Relaxed structures: Ca3PClBr2

In Ca3PClBr2, a fraction x of the Br atoms was replaced by I. Every composition used one cell of 7 atoms with 2 of these sites, and the atoms and the lattice relaxed.

Ca3PClBr2 (P4/mmm), relaxed in WC (GPAW):
{"group": "P4/mmm", "cell": {"a": 5.714, "c": 5.827}, "sites": [["Br", "2f", 0, 0.5, 0], ["Ca", "1a", 0, 0, 0], ["Ca", "2e", 0, 0.5, 0.5], ["Cl", "1d", 0.5, 0.5, 0.5], ["P", "1b", 0, 0, 0.5]]}

Ca3PClBr2 (P4/mmm), relaxed in r2SCAN-L (VASP):
{"group": "P4/mmm", "cell": {"a": 5.735, "c": 5.851}, "sites": [["Br", "2f", 0, 0.5, 0], ["Ca", "1a", 0, 0, 0], ["Ca", "2e", 0, 0.5, 0.5], ["Cl", "1d", 0.5, 0.5, 0.5], ["P", "1b", 0, 0, 0.5]]}

Ca3PClBr2 (P4/mmm), relaxed in r2SCANh (VASP):
{"group": "P4/mmm", "cell": {"a": 5.774, "c": 5.89}, "sites": [["Br", "2f", 0, 0.5, 0], ["Ca", "1a", 0, 0, 0], ["Ca", "2e", 0, 0.5, 0.5], ["Cl", "1d", 0.5, 0.5, 0.5], ["P", "1b", 0, 0, 0.5]]}

Ca3PClBr2 (P4/mmm), relaxed in PBEsol+D3(BJ) (SIESTA):
{"group": "P4/mmm", "cell": {"a": 5.65, "c": 5.761}, "sites": [["Br", "2f", 0, 0.5, 0], ["Ca", "1a", 0, 0, 0], ["Ca", "2e", 0, 0.5, 0.5], ["Cl", "1d", 0.5, 0.5, 0.5], ["P", "1b", 0, 0, 0.5]]}

Ca3PClIBr (Pmmm), unstable to distortion according to a learned potential, relaxed in PBEsol (VASP):
{"group": "Pmmm", "cell": {"a": 5.674, "b": 5.911, "c": 5.998}, "sites": [["Br", "1b", 0.5, 0, 0], ["Ca", "1a", 0, 0, 0], ["Ca", "1d", 0.5, 0, 0.5], ["Ca", "1g", 0, 0.5, 0.5], ["Cl", "1h", 0.5, 0.5, 0.5], ["I", "1e", 0, 0.5, 0], ["P", "1c", 0, 0, 0.5]]}

Ca3PClIBr (Pmmm), unstable to distortion according to a learned potential, relaxed in r2SCAN (VASP):
{"group": "Pmmm", "cell": {"a": 5.737, "b": 5.986, "c": 6.075}, "sites": [["Br", "1b", 0.5, 0, 0], ["Ca", "1a", 0, 0, 0], ["Ca", "1d", 0.5, 0, 0.5], ["Ca", "1g", 0, 0.5, 0.5], ["Cl", "1h", 0.5, 0.5, 0.5], ["I", "1e", 0, 0.5, 0], ["P", "1c", 0, 0, 0.5]]}

Ca3PClIBr (Pmmm), unstable to distortion according to a learned potential, relaxed in WC (GPAW):
{"group": "Pmmm", "cell": {"a": 5.676, "b": 5.916, "c": 6.004}, "sites": [["Br", "1b", 0.5, 0, 0], ["Ca", "1a", 0, 0, 0], ["Ca", "1d", 0.5, 0, 0.5], ["Ca", "1g", 0, 0.5, 0.5], ["Cl", "1h", 0.5, 0.5, 0.5], ["I", "1e", 0, 0.5, 0], ["P", "1c", 0, 0, 0.5]]}

Ca3PClIBr (Pmmm), unstable to distortion according to a learned potential, relaxed in r2SCAN-L (VASP):
{"group": "Pmmm", "cell": {"a": 5.7, "b": 5.942, "c": 6.034}, "sites": [["Br", "1b", 0.5, 0, 0], ["Ca", "1a", 0, 0, 0], ["Ca", "1d", 0.5, 0, 0.5], ["Ca", "1g", 0, 0.5, 0.5], ["Cl", "1h", 0.5, 0.5, 0.5], ["I", "1e", 0, 0.5, 0], ["P", "1c", 0, 0, 0.5]]}

Ca3PClIBr (Pmmm), unstable to distortion according to a learned potential, relaxed in r2SCANh (VASP):
{"group": "Pmmm", "cell": {"a": 5.735, "b": 5.985, "c": 6.075}, "sites": [["Br", "1b", 0.5, 0, 0], ["Ca", "1a", 0, 0, 0], ["Ca", "1d", 0.5, 0, 0.5], ["Ca", "1g", 0, 0.5, 0.5], ["Cl", "1h", 0.5, 0.5, 0.5], ["I", "1e", 0, 0.5, 0], ["P", "1c", 0, 0, 0.5]]}

Ca3PClIBr (Pmmm), unstable to distortion according to a learned potential, relaxed in PBEsol+D3(BJ) (SIESTA):
{"group": "Pmmm", "cell": {"a": 5.616, "b": 5.846, "c": 5.93}, "sites": [["Br", "1b", 0.5, 0, 0], ["Ca", "1a", 0, 0, 0], ["Ca", "1d", 0.5, 0, 0.5], ["Ca", "1g", 0, 0.5, 0.5], ["Cl", "1h", 0.5, 0.5, 0.5], ["I", "1e", 0, 0.5, 0], ["P", "1c", 0, 0, 0.5]]}

Ca3PClI2 (P4/mmm), unstable to distortion according to a learned potential, relaxed in PBEsol (VASP):
{"group": "P4/mmm", "cell": {"a": 5.877, "c": 6.137}, "sites": [["Ca", "1a", 0, 0, 0], ["Ca", "2e", 0, 0.5, 0.5], ["Cl", "1d", 0.5, 0.5, 0.5], ["I", "2f", 0, 0.5, 0], ["P", "1b", 0, 0, 0.5]]}

Ca3PClI2 (P4/mmm), unstable to distortion according to a learned potential, relaxed in r2SCAN (VASP):
{"group": "P4/mmm", "cell": {"a": 5.952, "c": 6.221}, "sites": [["Ca", "1a", 0, 0, 0], ["Ca", "2e", 0, 0.5, 0.5], ["Cl", "1d", 0.5, 0.5, 0.5], ["I", "2f", 0, 0.5, 0], ["P", "1b", 0, 0, 0.5]]}

Ca3PClI2 (P4/mmm), unstable to distortion according to a learned potential, relaxed in WC (GPAW):
{"group": "P4/mmm", "cell": {"a": 5.881, "c": 6.143}, "sites": [["Ca", "1a", 0, 0, 0], ["Ca", "2e", 0, 0.5, 0.5], ["Cl", "1d", 0.5, 0.5, 0.5], ["I", "2f", 0, 0.5, 0], ["P", "1b", 0, 0, 0.5]]}

Ca3PClI2 (P4/mmm), unstable to distortion according to a learned potential, relaxed in r2SCAN-L (VASP):
{"group": "P4/mmm", "cell": {"a": 5.909, "c": 6.179}, "sites": [["Ca", "1a", 0, 0, 0], ["Ca", "2e", 0, 0.5, 0.5], ["Cl", "1d", 0.5, 0.5, 0.5], ["I", "2f", 0, 0.5, 0], ["P", "1b", 0, 0, 0.5]]}

Ca3PClI2 (P4/mmm), unstable to distortion according to a learned potential, relaxed in r2SCANh (VASP):
{"group": "P4/mmm", "cell": {"a": 5.95, "c": 6.219}, "sites": [["Ca", "1a", 0, 0, 0], ["Ca", "2e", 0, 0.5, 0.5], ["Cl", "1d", 0.5, 0.5, 0.5], ["I", "2f", 0, 0.5, 0], ["P", "1b", 0, 0, 0.5]]}

Ca3PClI2 (P4/mmm), unstable to distortion according to a learned potential, relaxed in PBEsol+D3(BJ) (SIESTA):
{"group": "P4/mmm", "cell": {"a": 5.816, "c": 6.06}, "sites": [["Ca", "1a", 0, 0, 0], ["Ca", "2e", 0, 0.5, 0.5], ["Cl", "1d", 0.5, 0.5, 0.5], ["I", "2f", 0, 0.5, 0], ["P", "1b", 0, 0, 0.5]]}
